Li2MnZrSe4 (P2/m)

The starting structure is a calculated one from the Alexandria database (agm004822079).

r2SCAN: meta-GGA DFT (VASP), gave the structure
PBEsol: plane-wave DFT (GPAW), relaxed for itself
SOGGA: plane-wave DFT (VASP), at the r2SCAN geometry

Computing times, on virtual CPUs of a shared Intel Xeon server
Method | k-points | One run
r2SCAN (VASP) | 6×10×6 | not given
r2SCAN (GPAW) | 6×10×6 | 18 min on 8 CPUs
PBEsol (GPAW) | 6×10×6 | 5.6 min on 8 CPUs
SOGGA (VASP) | 6×10×6 | not given
HSE06 (VASP) | 3×5×3 | not given
One run is the wall time to compute the 8-atom cell from scratch, at fixed geometry with those k-points, plus any analysis of its bands, orbitals and charges, which differs between methods.

The formation energy's elemental references include antiferromagnetic fcc Mn. SOGGA is a GGA for solids, which keeps the gradient expansion to second order. The density of states is a broadened average over interpolated bands, and can be 20% or more from the value at the Fermi level itself. The spins were started parallel.

The crystal is monoclinic, P2/m (No. 10), with a = 6.676 Å, b = 3.848 Å, c = 6.749 Å, β = 109.3°. Its sites are Li 1a (0, 0, 0), 1e (1/2, 1/2, 0); Mn 1f (0, 1/2, 1/2); Se 2m (0.247, 0, 0.737), 2n (0.257, 1/2, 0.253); Zr 1g (1/2, 0, 1/2).

Property | Method and value
Formation energy (eV/atom) | r2SCAN gives −1.382, PBEsol gives −1.055
Spin moment per atom (μB) | r2SCAN gives 0.62, PBEsol gives 0.60, SOGGA gives 0.61
Volume per atom (Å³) | r2SCAN gives 20.45, PBEsol gives 19.50
Density of states within 0.4 eV of E_F (states/eV per atom) | r2SCAN gives 0.10, PBEsol gives 0.27, SOGGA gives 0.21

It has no band gap in r2SCAN, and the states at the Fermi level are mainly Zr d, Se p and Mn d.

In r2SCAN an antiparallel order lies 11 meV per Mn atom lower and has a gap of 0.21 eV.